Trigonal FePdNi4 from first principles

FePdNi4 was derived from CoNi2 (P-3m1; itself made from Ni by substitution) by replacing Co by Pd, then making a 1 + 1 superlattice of Pd and Fe (0001) planes ({111} on the underlying cubic axes).

How was it computed?
Structure relaxed by PBEsol in the program VASP. Also run on that structure: MGGAC (VASP). Relaxed separately: the machine-learned potential MACE-MPA-0.

Computing times, on virtual CPUs of a shared AMD EPYC server
Method | k-points | One run
PBEsol (VASP) | 17×17×3 | not given
MGGAC (VASP) | 17×17×3 | not given
r2SCAN (Quantum ESPRESSO) | 17×17×3 | 25 min on 16 CPUs
MACE-MPA-0 | n/a | under 1 s on 1 CPU
PBEsol+DMFT (w2dynamics) | 18×18×4 | not given
One run is the wall time to compute the 6-atom cell from scratch, at fixed geometry with those k-points, plus any analysis of its bands, orbitals and charges, which differs between methods. DMFT's k-points and times are for primitive cells, which can have fewer atoms, and one run covers its bands and all the iterations of its loop.

MGGAC is a meta-GGA whose exchange comes from a model hole and depends on the kinetic energy density alone. The density of states is a broadened average over interpolated bands, and can be 20% or more from the value at the Fermi level itself. Bulk FePdNi4 (1 + 1 superlattice) was computed with parallel spins. At its relaxed geometry under PBEsol, one antiparallel start ends about 60 meV per magnetic atom higher, and no other order was tried.

Where are the atoms?
data_FePdNi4
_symmetry_space_group_name_H-M 'P-3m1'
_symmetry_Int_Tables_number 164
_cell_length_a 2.536
_cell_length_b 2.536
_cell_length_c 12.244
_cell_angle_alpha 90
_cell_angle_beta 90
_cell_angle_gamma 120
loop_
_atom_site_label
_atom_site_fract_x
_atom_site_fract_y
_atom_site_fract_z
Fe1 0 0 0
Pd1 0 0 0.5
Ni1 0.6667 0.3333 0.323
Ni2 0.3333 0.6667 0.1619

What does the calculation predict?
Property | PBEsol | MACE-MPA-0 | MGGAC
Formation energy (eV/atom) | 0.057 | 0.054 | n/a
Spin moment per atom (μB) | 0.90 | n/a | 1.02
Volume per atom (Å³) | 11.36 | 12.07 | n/a
Bulk modulus (GPa) | n/a | 193 | n/a
Density of states within 0.4 eV of E_F (states/eV per atom) | 1.36 | n/a | 0.94

It has no band gap in PBEsol, and the states at the Fermi level are mainly Ni d. Dynamical mean-field theory (PBEsol+DMFT in w2dynamics; U = 6.6 eV and J = 0.82 eV on Fe d; U = 8.5 eV and J = 0.93 eV on Ni d; U = 5.1 eV and J = 0.7 eV on Pd d) describes the paramagnet at 600 K. Such results depend on U and J. The paramagnet is a bad metal, in which d electrons of Fe scatter too strongly to form quasiparticles, so it has no mass enhancement. It has unscreened d moments of up to 2.1 μB.

What is known of its stability?
At 0 K, MACE-MPA-0 finds no imaginary vibration at the zone centre. In PBEsol it is unstable against its elements.